Relaxed structures: Li2MnF6

A uniaxial stress strained Li2MnF6 along [0001]. Positive strain is tensile. The atoms and the rest of the lattice relaxed, so that the only stress is the imposed one.

Li2MnF6 (P-31c), spin-polarized, relaxed in PBE (VASP):
{"group": "P-31c", "cell": {"a": 4.999, "c": 9.016}, "sites": [["F", "12i", 0.0286, 0.3646, 0.6354], ["Li", "2b", 0, 0, 0], ["Li", "2c", "1/3", "2/3", 0.25], ["Mn", "2d", "1/3", "2/3", 0.75]]}

Li2MnF6 (P-31c), +1.5% uniaxial strain along [0001], spin-polarized, relaxed in PBE (VASP):
{"group": "P-31c", "cell": {"a": 4.987, "c": 9.151}, "sites": [["F", "12i", 0.0284, 0.3645, 0.6365], ["Li", "2b", 0, 0, 0], ["Li", "2c", "1/3", "2/3", 0.25], ["Mn", "2d", "1/3", "2/3", 0.75]]}

Li2MnF6 (P-31c), +3% uniaxial strain along [0001], spin-polarized, relaxed in PBE (VASP):
{"group": "P-31c", "cell": {"a": 4.977, "c": 9.286}, "sites": [["F", "12i", 0.0282, 0.3645, 0.6376], ["Li", "2b", 0, 0, 0], ["Li", "2c", "1/3", "2/3", 0.25], ["Mn", "2d", "1/3", "2/3", 0.75]]}

Li2MnF6 (P-31c), +4.5% uniaxial strain along [0001], spin-polarized, relaxed in PBE (VASP):
{"group": "P-31c", "cell": {"a": 4.967, "c": 9.422}, "sites": [["F", "12i", 0.028, 0.3645, 0.6388], ["Li", "2b", 0, 0, 0], ["Li", "2c", "1/3", "2/3", 0.25], ["Mn", "2d", "1/3", "2/3", 0.75]]}

Li2MnF6 (P-31c), +4.5% uniaxial strain along [0001], other dimensions held, spin-polarized, relaxed in PBE (VASP):
{"group": "P-31c", "cell": {"a": 4.999, "c": 9.422}, "sites": [["F", "12i", 0.0292, 0.366, 0.639], ["Li", "2b", 0, 0, 0], ["Li", "2c", "1/3", "2/3", 0.25], ["Mn", "2d", "1/3", "2/3", 0.75]]}
